Relaxed structures: Ti3Ru

In Ti3Ru, every Ti atom was replaced by V or Ta. Each began in the structure of Ti3Ru, and the atoms and the lattice relaxed within its symmetry.

Ti3Ru (Cmcm), relaxed in optB88-vdW (VASP):
{"group": "Cmcm", "cell": {"a": 6.406, "b": 8.912, "c": 4.352}, "sites": [["Ru", "4c", 0, 0.3712, 0.25], ["Ti", "4c", 0, 0.1037, 0.75], ["Ti", "8g", 0.2354, 0.3739, 0.75]]}

Ti3Ru (Cmcm), relaxed in r2SCAN+rVV10 (VASP):
{"group": "Cmcm", "cell": {"a": 6.434, "b": 8.94, "c": 4.31}, "sites": [["Ru", "4c", 0, 0.3718, 0.25], ["Ti", "4c", 0, 0.1039, 0.75], ["Ti", "8g", 0.2339, 0.3744, 0.75]]}

Ti3Ru (Cmcm), relaxed in mBEEF (VASP):
{"group": "Cmcm", "cell": {"a": 6.448, "b": 8.915, "c": 4.3}, "sites": [["Ru", "4c", 0, 0.372, 0.25], ["Ti", "4c", 0, 0.1036, 0.75], ["Ti", "8g", 0.2327, 0.3751, 0.75]]}

Ti3Ru (Cmcm), relaxed in HSE06 (our DFT code):
{"group": "Cmcm", "cell": {"a": 6.566, "b": 8.967, "c": 4.224}, "sites": [["Ru", "4c", 0, 0.3731, 0.25], ["Ti", "4c", 0, 0.1026, 0.75], ["Ti", "8g", 0.2293, 0.3774, 0.75]]}

V3Ru (Cmcm), relaxed in r2SCAN+rVV10 (VASP):
{"group": "Cmcm", "cell": {"a": 5.963, "b": 8.383, "c": 4.198}, "sites": [["Ru", "4c", 0, 0.3735, 0.25], ["V", "4c", 0, 0.1218, 0.75], ["V", "8g", 0.2466, 0.1248, 0.25]]}

V3Ru (Cmcm), relaxed in mBEEF (VASP):
{"group": "Cmcm", "cell": {"a": 5.958, "b": 8.357, "c": 4.21}, "sites": [["Ru", "4c", 0, 0.374, 0.25], ["V", "4c", 0, 0.1233, 0.75], ["V", "8g", 0.2457, 0.1247, 0.25]]}

Ta3Ru (Cmcm), relaxed in optB88-vdW (VASP):
{"group": "Cmcm", "cell": {"a": 6.499, "b": 9.116, "c": 4.568}, "sites": [["Ru", "4c", 0, 0.374, 0.25], ["Ta", "4c", 0, 0.1225, 0.75], ["Ta", "8g", 0.2464, 0.3753, 0.75]]}

Ta3Ru (Cmcm), relaxed in r2SCAN+rVV10 (VASP):
{"group": "Cmcm", "cell": {"a": 6.479, "b": 9.057, "c": 4.547}, "sites": [["Ru", "4c", 0, 0.3743, 0.25], ["Ta", "4c", 0, 0.1221, 0.75], ["Ta", "8g", 0.246, 0.3753, 0.75]]}

Ta3Ru (Cmcm), relaxed in mBEEF (VASP):
{"group": "Cmcm", "cell": {"a": 6.4, "b": 8.983, "c": 4.504}, "sites": [["Ru", "4c", 0, 0.375, 0.25], ["Ta", "4c", 0, 0.1231, 0.75], ["Ta", "8g", 0.2476, 0.3751, 0.75]]}

V3Ru (Cmcm), held on the lattice of Ti3Ru, relaxed in r2SCAN (our DFT code):
{"group": "Cmcm", "cell": {"a": 6.457, "b": 8.957, "c": 4.313}, "sites": [["Ru", "4c", 0, 0.3716, 0.25], ["V", "4c", 0, 0.119, 0.75], ["V", "8g", 0.2473, 0.1247, 0.25]]}

V3Ru (Cmcm), held on the lattice of Ti3Ru, relaxed in PBEsol (our DFT code):
{"group": "Cmcm", "cell": {"a": 6.351, "b": 8.838, "c": 4.318}, "sites": [["Ru", "4c", 0, 0.3725, 0.25], ["V", "4c", 0, 0.1201, 0.75], ["V", "8g", 0.2468, 0.1247, 0.25]]}

V3Ru (Cmcm), held on the lattice of Ti3Ru, relaxed in r2SCAN+rVV10 (VASP):
{"group": "Cmcm", "cell": {"a": 6.434, "b": 8.939, "c": 4.31}, "sites": [["Ru", "4c", 0, 0.3718, 0.25], ["V", "4c", 0, 0.1191, 0.75], ["V", "8g", 0.2468, 0.1248, 0.25]]}

V3Ru (Cmcm), held on the lattice of Ti3Ru, relaxed in mBEEF (VASP):
{"group": "Cmcm", "cell": {"a": 6.45, "b": 8.916, "c": 4.298}, "sites": [["Ru", "4c", 0, 0.3729, 0.25], ["V", "4c", 0, 0.1235, 0.75], ["V", "8g", 0.249, 0.125, 0.25]]}

V3Ru (Cmcm), held on the lattice of Ti3Ru, relaxed in HSE06 (our DFT code):
{"group": "Cmcm", "cell": {"a": 6.568, "b": 8.969, "c": 4.224}, "sites": [["Ru", "4c", 0, 0.3706, 0.25], ["V", "4c", 0, 0.1163, 0.75], ["V", "8g", 0.2457, 0.1248, 0.25]]}
